Relaxed structures: CaPd2Sn

One point defect at a time was put into CaPd2Sn: Ca vacancy; Pd vacancy; Ca interstitial. The perfect cell has 32 atoms. Its lattice was held, and the atoms relaxed.

CaPd2Sn (P63/mmc), relaxed in r2SCAN+rVV10:
{"group": "P6_3/mmc", "cell": {"a": 4.549, "c": 9.09}, "sites": [["Ca", "2d", "1/3", "2/3", 0.75], ["Pd", "4f", "1/3", "2/3", 0.074], ["Sn", "2a", 0, 0, 0]]}

A neutral Ca vacancy in CaPd2Sn (P63/mmc), 32-atom cell, relaxed in r2SCAN:
{"group": "P-6m2", "cell": {"a": 9.133, "c": 9.208}, "sites": [["Ca", "1c", "1/3", "2/3", 0], ["Ca", "3j", 0.3598, 0.1799, 0], ["Ca", "3k", 0.1599, 0.3198, 0.5], ["Pd", "2h", "1/3", "2/3", 0.3322], ["Pd", "2i", "2/3", "1/3", 0.2347], ["Pd", "6n", 0.1681, 0.3362, 0.1735], ["Pd", "6n", 0.3259, 0.163, 0.3185], ["Sn", "2g", 0, 0, 0.23], ["Sn", "6n", 0.0038, 0.5019, 0.2632]]}

A neutral Ca vacancy in CaPd2Sn (P63/mmc), 32-atom cell, relaxed in PBEsol:
{"group": "P-6m2", "cell": {"a": 9.071, "c": 9.042}, "sites": [["Ca", "1f", "2/3", "1/3", 0.5], ["Ca", "3j", 0.0167, 0.5084, 0], ["Ca", "3k", 0.1509, 0.3019, 0.5], ["Pd", "2g", 0, 0, 0.2605], ["Pd", "2i", "2/3", "1/3", 0.165], ["Pd", "6n", 0.1708, 0.3416, 0.1778], ["Pd", "6n", 0.5016, 0.0031, 0.3297], ["Sn", "2h", "1/3", "2/3", 0.2773], ["Sn", "6n", 0.3373, 0.1687, 0.2325]]}

A neutral Ca vacancy in CaPd2Sn (P63/mmc), 32-atom cell, relaxed in r2SCAN+rVV10:
{"group": "P-6m2", "cell": {"a": 9.098, "c": 9.09}, "sites": [["Ca", "1a", 0, 0, 0], ["Ca", "3j", 0.0299, 0.5149, 0], ["Ca", "3k", 0.348, 0.174, 0.5], ["Pd", "2g", 0, 0, 0.334], ["Pd", "2h", "1/3", "2/3", 0.2395], ["Pd", "6n", 0.3306, 0.1653, 0.1707], ["Pd", "6n", 0.5039, 0.0078, 0.3226], ["Sn", "2i", "2/3", "1/3", 0.2269], ["Sn", "6n", 0.1646, 0.3292, 0.265]]}

A neutral Pd vacancy in CaPd2Sn (P63/mmc), 32-atom cell, relaxed in r2SCAN:
{"group": "P3m1", "cell": {"a": 9.133, "c": 9.208}, "sites": [["Ca", "1a", 0, 0, 0.2543], ["Ca", "1b", "1/3", "2/3", 0.7339], ["Ca", "3d", 0.0085, 0.5042, 0.2502], ["Ca", "3d", 0.3409, 0.1704, 0.7519], ["Pd", "1a", 0, 0, 0.5818], ["Pd", "1a", 0, 0, 0.9264], ["Pd", "1b", "1/3", "2/3", 0.0484], ["Pd", "3d", 0.3318, 0.1659, 0.4293], ["Pd", "3d", 0.3332, 0.1666, 0.0752], ["Pd", "3d", 0.5002, 0.0003, 0.5666], ["Pd", "3d", 0.5007, 0.0013, 0.9312], ["Sn", "1c", "2/3", "1/3", 0.0065], ["Sn", "1c", "2/3", "1/3", 0.4828], ["Sn", "3d", 0.1649, 0.3298, 0.511], ["Sn", "3d", 0.1652, 0.3304, 0.9985]]}

A neutral Pd vacancy in CaPd2Sn (P63/mmc), 32-atom cell, relaxed in PBEsol:
{"group": "P3m1", "cell": {"a": 9.071, "c": 9.042}, "sites": [["Ca", "1a", 0, 0, 0.2667], ["Ca", "1c", "2/3", "1/3", 0.7461], ["Ca", "3d", 0.0101, 0.505, 0.2481], ["Ca", "3d", 0.1599, 0.3197, 0.7493], ["Pd", "1a", 0, 0, 0.9513], ["Pd", "1c", "2/3", "1/3", 0.0784], ["Pd", "1c", "2/3", "1/3", 0.4149], ["Pd", "3d", 0.1675, 0.3349, 0.0722], ["Pd", "3d", 0.1677, 0.3354, 0.4291], ["Pd", "3d", 0.5001, 0.0002, 0.9206], ["Pd", "3d", 0.5009, 0.0019, 0.5748], ["Sn", "1b", "1/3", "2/3", 0.5237], ["Sn", "1b", "1/3", "2/3", 0.988], ["Sn", "3d", 0.3372, 0.1686, 0.004], ["Sn", "3d", 0.3373, 0.1686, 0.4869]]}

A neutral Pd vacancy in CaPd2Sn (P63/mmc), 32-atom cell, relaxed in r2SCAN+rVV10:
{"group": "P3m1", "cell": {"a": 9.098, "c": 9.09}, "sites": [["Ca", "1b", "1/3", "2/3", 0.2539], ["Ca", "1c", "2/3", "1/3", 0.7333], ["Ca", "3d", 0.1623, 0.3247, 0.7519], ["Ca", "3d", 0.3458, 0.1729, 0.2508], ["Pd", "1b", "1/3", "2/3", 0.5837], ["Pd", "1b", "1/3", "2/3", 0.9232], ["Pd", "1c", "2/3", "1/3", 0.0493], ["Pd", "3d", 0.1667, 0.3334, 0.0784], ["Pd", "3d", 0.1675, 0.3349, 0.4261], ["Pd", "3d", 0.3318, 0.1659, 0.9283], ["Pd", "3d", 0.3319, 0.166, 0.5701], ["Sn", "1a", 0, 0, 0.0096], ["Sn", "1a", 0, 0, 0.4796], ["Sn", "3d", 0.0034, 0.5017, 0.9975], ["Sn", "3d", 0.0037, 0.5019, 0.5114]]}

A neutral Ca interstitial in CaPd2Sn (P63/mmc), 32-atom cell, relaxed in r2SCAN:
{"group": "Amm2", "cell": {"a": 9.208, "b": 9.133, "c": 15.818}, "sites": [["Ca", "2a", 0, 0, 0.1654], ["Ca", "2a", 0, 0, 0.4987], ["Ca", "2a", 0, 0, 0.6915], ["Ca", "2b", 0.5, 0, 0.3207], ["Ca", "2b", 0.5, 0, 0.8321], ["Ca", "4d", 0, 0.2109, 0.9023], ["Ca", "4e", 0.5, 0.233, 0.0877], ["Pd", "4c", 0.1682, 0, 0.3366], ["Pd", "4c", 0.2029, 0, 0.832], ["Pd", "4c", 0.3175, 0, 0.6652], ["Pd", "4c", 0.3219, 0, 0.1654], ["Pd", "8f", 0.1682, 0.2432, 0.5798], ["Pd", "8f", 0.3175, 0.2498, 0.4155], ["Sn", "4c", 0.2482, 0, 0.0018], ["Sn", "4c", 0.3305, 0, 0.4987], ["Sn", "8f", 0.2484, 0.2454, 0.2471]]}

A neutral Ca interstitial in CaPd2Sn (P63/mmc), 32-atom cell, relaxed in PBEsol:
{"group": "Amm2", "cell": {"a": 9.042, "b": 9.071, "c": 15.712}, "sites": [["Ca", "2a", 0, 0, 0.3102], ["Ca", "2a", 0, 0, 0.5013], ["Ca", "2a", 0, 0, 0.8348], ["Ca", "2b", 0.5, 0, 0.1681], ["Ca", "2b", 0.5, 0, 0.679], ["Ca", "4d", 0, 0.2131, 0.0967], ["Ca", "4e", 0.5, 0.2337, 0.9123], ["Pd", "4c", 0.1678, 0, 0.6632], ["Pd", "4c", 0.1992, 0, 0.168], ["Pd", "4c", 0.3228, 0, 0.3343], ["Pd", "4c", 0.3239, 0, 0.8346], ["Pd", "8f", 0.1678, 0.2429, 0.4204], ["Pd", "8f", 0.3231, 0.2495, 0.0848], ["Sn", "4c", 0.2494, 0, 0.9984], ["Sn", "4c", 0.3303, 0, 0.5013], ["Sn", "8f", 0.2486, 0.2456, 0.7527]]}

A neutral Ca interstitial in CaPd2Sn (P63/mmc), 32-atom cell, relaxed in r2SCAN+rVV10:
{"group": "Amm2", "cell": {"a": 9.09, "b": 9.098, "c": 15.758}, "sites": [["Ca", "2a", 0, 0, 0.1793], ["Ca", "2a", 0, 0, 0.668], ["Ca", "2b", 0.5, 0, 0.0013], ["Ca", "2b", 0.5, 0, 0.3346], ["Ca", "2b", 0.5, 0, 0.8097], ["Ca", "4d", 0, 0.233, 0.4122], ["Ca", "4e", 0.5, 0.2125, 0.5971], ["Pd", "4c", 0.177, 0, 0.3346], ["Pd", "4c", 0.1785, 0, 0.8345], ["Pd", "4c", 0.2996, 0, 0.668], ["Pd", "4c", 0.3324, 0, 0.1633], ["Pd", "8f", 0.1784, 0.2498, 0.5847], ["Pd", "8f", 0.3324, 0.2431, 0.9203], ["Sn", "4c", 0.1692, 0, 0.0013], ["Sn", "4c", 0.2513, 0, 0.4984], ["Sn", "8f", 0.2514, 0.2456, 0.2527]]}
